Relaxed structures: SiC

The crystal structure of SiC was changed from R3m to zinc blende, P63mc or NiAs type. The composition was held, and the atoms and the lattice relaxed within each structure's symmetry.

SiC (P63/mmc), relaxed in r2SCAN+D3(BJ):
{"group": "P6_3/mmc", "cell": {"a": 2.843, "c": 4.684}, "sites": [["C", "2c", "1/3", "2/3", 0.25], ["Si", "2a", 0, 0, 0]]}
